Monoclinic ZrWSi4 from first principles

This crystal was derived from ZrMoSi4 (P2; itself made from TaSi2 by substitution) by replacing Mo by W.

How was it computed?
VASP relaxed the cell in r2SCAN, with PBE PAW potentials (Si, Zr_sv, W_sv), a 500 eV cutoff, Gaussian smearing of 0.1 eV. A copy was also relaxed with PBEsol (VASP) and the machine-learned potential MACE-MPA-0.

Computing times, on virtual CPUs of a shared Intel Xeon server
Method | k-points | One run
r2SCAN (VASP) | 7×5×4 | not given
r2SCAN (GPAW) | 7×5×4 | 7.5 min on 8 CPUs
PBEsol (VASP) | 7×5×4 | not given
LAK (VASP) | 7×5×4 | not given
MACE-MPA-0 | n/a | under 1 s on 1 CPU
One run is the wall time to compute the 18-atom cell from scratch, at fixed geometry with those k-points, plus any analysis of its bands, orbitals and charges, which differs between methods.

The density of states is a broadened average over interpolated bands, and can be 20% or more from the value at the Fermi level itself.

Where are the atoms?
The crystal is monoclinic (P2). Its primitive cell in fractional coordinates:
a, b, c = 4.811, 6.615, 8.377 Å; α, β, γ = 90°, 90.83°, 90°
Si 0.2566 0.9964 0.5756
Si 0.7692 0.323 0.9211
Si 0.5065 0.6716 0.6561
Si 0.2428 0.9981 0.9181
Si 0.7331 0.3336 0.5767
Si 0.9964 0.6768 0.8343
Si 0.7572 0.9981 0.0819
Si 0.2669 0.3336 0.4233
Si 0.0036 0.6768 0.1657
Si 0.7434 0.9964 0.4244
Si 0.2308 0.323 0.0789
Si 0.4935 0.6716 0.3439
Zr 0.5 0.6624 0
Zr 0.2535 0.3336 0.7489
Zr 0.7465 0.3336 0.2511
W 0.7414 0.0017 0.749
W 0 0.6681 0.5
W 0.2586 0.0017 0.251

What does the calculation predict?
Method | Formation energy (eV/atom) | Volume per atom (Å³) | Bulk modulus (GPa) | Density of states within 0.4 eV of E_F (states/eV per atom)
r2SCAN | −0.356 | 14.81 | n/a | 0.25
PBEsol | −0.514 | 14.64 | n/a | 0.28
MACE-MPA-0 | −0.365 | 14.85 | 197 | n/a

It has no band gap in r2SCAN, and the states at the Fermi level are mainly W d and Zr d.

What is known of its stability?
At 0 K, MACE-MPA-0 finds no imaginary vibration in a supercell of 72 atoms.